Relaxed structures: GdCuO3

Films of GdCuO3 with (100) faces were cut to different thicknesses. Each has the bulk's composition, and bare surfaces. Indices refer to the conventional cell of the ordered crystal (Pnma). The in-plane lattice was held at the bulk's, and all atoms relaxed.

GdCuO3 (Pnma), spin-polarized, relaxed in r2SCAN:
{"group": "Pnma", "cell": {"a": 6.291, "b": 7.028, "c": 5.253}, "sites": [["Cu", "4a", 0, 0, 0], ["Gd", "4c", 0.1034, 0.25, 0.4747], ["O", "4c", 0.0391, 0.75, 0.1132], ["O", "8d", 0.1554, 0.5476, 0.7113]]}

The (100) surface of GdCuO3 (Pnma), 6.2 Å film, spin-polarized, relaxed in PBEsol:
20
Lattice="6.997 0 0 0 5.2252 0 0 0 18.0942" pbc="T T F"
O 3.71 3.609 6.62
O 6.786 3.609 6.62
Gd 1.749 2.641 7.062
O 5.248 0.594 7.215
Cu 3.535 5.207 7.456
Cu 6.96 5.207 7.456
O 1.749 4.729 7.742
Gd 5.248 2.75 8.066
O 0.304 1.503 8.446
O 3.195 1.503 8.446
O 3.802 4.115 9.648
O 6.693 4.115 9.648
Gd 1.749 0.138 10.029
O 5.248 2.117 10.353
Cu 0.037 2.594 10.638
Cu 3.462 2.594 10.638
O 1.749 3.207 10.879
Gd 5.248 0.028 11.032
O 0.211 0.996 11.474
O 3.287 0.996 11.474

The (100) surface of GdCuO3 (Pnma), 6.2 Å film, spin-polarized, relaxed in r2SCAN:
20
Lattice="7.0277 0 0 0 5.2529 0 0 0 18.0942" pbc="T T F"
O 3.729 3.64 6.612
O 6.813 3.64 6.612
Gd 1.757 2.663 7.048
O 5.271 0.577 7.235
Cu 3.548 5.235 7.449
Cu 6.993 5.235 7.449
O 1.757 4.766 7.714
Gd 5.271 2.759 8.065
O 0.305 1.502 8.434
O 3.209 1.502 8.434
O 3.819 4.128 9.66
O 6.722 4.128 9.66
Gd 1.757 0.133 10.029
O 5.271 2.139 10.38
Cu 0.035 2.608 10.646
Cu 3.479 2.608 10.646
O 1.757 3.203 10.859
Gd 5.271 0.037 11.046
O 0.215 1.014 11.482
O 3.299 1.014 11.482

The (100) surface of GdCuO3 (Pnma), 9.4 Å film, spin-polarized, relaxed in PBEsol:
30
Lattice="6.997 0 0 0 5.2252 0 0 0 21.2138" pbc="T T F"
O 3.715 3.584 6.631
O 6.781 3.584 6.631
Gd 1.749 2.62 7.048
O 5.248 0.584 7.171
Cu 3.546 5.185 7.466
Cu 6.949 5.185 7.466
O 1.749 4.706 7.734
Gd 5.248 2.716 8.087
O 0.314 1.484 8.458
O 3.184 1.484 8.458
O 3.821 4.13 9.627
O 6.675 4.13 9.627
Gd 1.749 0.146 9.989
O 5.248 2.018 10.366
Cu 0 2.613 10.607
Cu 3.498 2.613 10.607
O 1.749 3.207 10.848
Gd 5.248 5.079 11.225
O 0.322 1.095 11.586
O 3.176 1.095 11.586
O 3.813 3.741 12.755
O 6.682 3.741 12.755
Gd 1.749 2.509 13.127
O 5.248 0.52 13.48
Cu 0.048 0.04 13.747
Cu 3.451 0.04 13.747
O 1.749 4.641 14.043
Gd 5.248 2.605 14.165
O 0.216 1.641 14.583
O 3.282 1.641 14.583

The (100) surface of GdCuO3 (Pnma), 9.4 Å film, spin-polarized, relaxed in r2SCAN:
30
Lattice="7.0277 0 0 0 5.2529 0 0 0 21.2138" pbc="T T F"
O 3.735 3.612 6.611
O 6.807 3.612 6.611
Gd 1.757 2.639 7.02
O 5.271 0.565 7.172
Cu 3.559 5.21 7.445
Cu 6.983 5.21 7.445
O 1.757 4.737 7.699
Gd 5.271 2.721 8.075
O 0.315 1.481 8.43
O 3.198 1.481 8.43
O 3.837 4.141 9.633
O 6.705 4.141 9.633
Gd 1.757 0.139 9.98
O 5.271 2.044 10.381
Cu 0 2.626 10.607
Cu 3.514 2.626 10.607
O 1.757 3.209 10.833
Gd 5.271 5.114 11.234
O 0.323 1.112 11.581
O 3.191 1.112 11.581
O 3.829 3.772 12.784
O 6.712 3.772 12.784
Gd 1.757 2.532 13.139
O 5.271 0.516 13.514
Cu 0.045 0.043 13.769
Cu 3.469 0.043 13.769
O 1.757 4.687 14.042
Gd 5.271 2.614 14.194
O 0.221 1.641 14.603
O 3.293 1.641 14.603

The (100) surface of GdCuO3 (Pnma), 12.5 Å film, spin-polarized, relaxed in PBEsol:
40
Lattice="6.997 0 0 0 5.2252 0 0 0 24.3335" pbc="T T F"
O 3.714 3.594 6.632
O 6.782 3.594 6.632
Gd 1.749 2.629 7.049
O 5.248 0.593 7.169
Cu 3.547 5.195 7.468
Cu 6.949 5.195 7.468
O 1.749 4.715 7.735
Gd 5.248 2.727 8.088
O 0.315 1.493 8.46
O 3.184 1.493 8.46
O 3.824 4.144 9.633
O 6.672 4.144 9.633
Gd 1.749 0.158 9.986
O 5.248 2.021 10.351
Cu 3.506 2.627 10.617
Cu 6.989 2.627 10.617
O 1.749 3.22 10.846
Gd 5.248 5.097 11.244
O 0.331 1.106 11.6
O 3.167 1.106 11.6
O 3.83 3.719 12.733
O 6.666 3.719 12.733
Gd 1.749 2.484 13.09
O 5.248 0.607 13.487
Cu 0.008 0.014 13.716
Cu 3.49 0.014 13.716
O 1.749 4.634 13.982
Gd 5.248 2.771 14.347
O 0.325 1.531 14.7
O 3.173 1.531 14.7
O 3.813 4.106 15.874
O 6.682 4.106 15.874
Gd 1.749 0.114 16.246
O 5.248 2.102 16.598
Cu 0.048 2.582 16.865
Cu 3.45 2.582 16.865
O 1.749 3.206 17.164
Gd 5.248 0.017 17.284
O 0.215 0.981 17.701
O 3.283 0.981 17.701

The (100) surface of GdCuO3 (Pnma), 12.5 Å film, spin-polarized, relaxed in r2SCAN:
40
Lattice="7.0277 0 0 0 5.2529 0 0 0 24.3335" pbc="T T F"
O 3.734 3.624 6.598
O 6.807 3.624 6.598
Gd 1.757 2.649 7.006
O 5.271 0.577 7.157
Cu 3.559 5.221 7.432
Cu 6.982 5.221 7.432
O 1.757 4.747 7.687
Gd 5.271 2.733 8.062
O 0.316 1.492 8.417
O 3.198 1.492 8.417
O 3.839 4.156 9.628
O 6.702 4.156 9.628
Gd 1.757 0.152 9.964
O 5.271 2.048 10.352
Cu 3.521 2.642 10.604
Cu 7.02 2.642 10.604
O 1.757 3.224 10.823
Gd 5.271 5.135 11.24
O 0.332 1.124 11.579
O 3.182 1.124 11.579
O 3.845 3.75 12.754
O 6.696 3.75 12.754
Gd 1.757 2.508 13.094
O 5.271 0.597 13.511
Cu 0.007 0.015 13.73
Cu 3.506 0.015 13.73
O 1.757 4.674 13.982
Gd 5.271 2.778 14.369
O 0.326 1.53 14.706
O 3.188 1.53 14.706
O 3.83 4.119 15.916
O 6.712 4.119 15.916
Gd 1.757 0.106 16.271
O 5.271 2.121 16.646
Cu 0.045 2.595 16.901
Cu 3.468 2.595 16.901
O 1.757 3.204 17.176
Gd 5.271 0.023 17.328
O 0.22 0.997 17.735
O 3.294 0.997 17.735
